Relaxed structures: Sn3Si3C4Ge2

In Sn3Si3C4Ge2, every Sn atom was replaced by Zr, Hf or Pb. Each began in the structure of Sn3Si3C4Ge2, and the atoms and the lattice relaxed within its symmetry.

Pb3Si3C4Ge2 (P3m1), held on the lattice of Sn3Si3C4Ge2, relaxed in rev-vdW-DF2 (VASP):
{"group": "P3m1", "cell": {"a": 3.354, "c": 20.658}, "sites": [["C", "1a", 0, 0, 0.4083], ["C", "1b", "1/3", "2/3", 0.6413], ["C", "1c", "2/3", "1/3", 0.2539], ["C", "1c", "2/3", "1/3", 0.5252], ["Ge", "1a", 0, 0, 0.8935], ["Ge", "1b", "1/3", "2/3", 0.0748], ["Pb", "1b", "1/3", "2/3", 0.2052], ["Pb", "1b", "1/3", "2/3", 0.7564], ["Pb", "1c", "2/3", "1/3", 0.3609], ["Si", "1a", 0, 0, 0.011], ["Si", "1a", 0, 0, 0.4982], ["Si", "1c", "2/3", "1/3", 0.6175]]}
